Relaxed structures: BaCaF2Cl2

In BaCaF2Cl2, every Ca atom was replaced by Mg, Cd or Pb. Each began in the structure of BaCaF2Cl2, and the atoms and the lattice relaxed within its symmetry.

BaPbF2Cl2 (R-3m), held on the lattice of BaCaF2Cl2, relaxed in PBE (VASP):
{"group": "R-3m", "cell": {"a": 4.186, "c": 29.54}, "sites": [["Ba", "3b", 0, 0, 0.5], ["Cl", "6c", 0, 0, 0.1082], ["F", "6c", 0, 0, 0.3628], ["Pb", "3a", 0, 0, 0]]}
